Relaxed structures: AgCuS6

In AgCuS6, every S atom was replaced by O or Se. Each began in the structure of AgCuS6, and the atoms and the lattice relaxed within its symmetry.

AgCuS6 (C2/m), relaxed in rev-vdW-DF2 (VASP):
{"group": "C2/m", "cell": {"a": 14.11, "b": 3.602, "c": 6.637, "beta": 96.23}, "sites": [["Ag", "2a", 0, 0, 0], ["Cu", "2c", 0, 0, 0.5], ["S", "4i", 0.0981, 0.5, 0.4675], ["S", "4i", 0.1263, 0.5, 0.9777], ["S", "4i", 0.1978, 0.5, 0.2596]]}
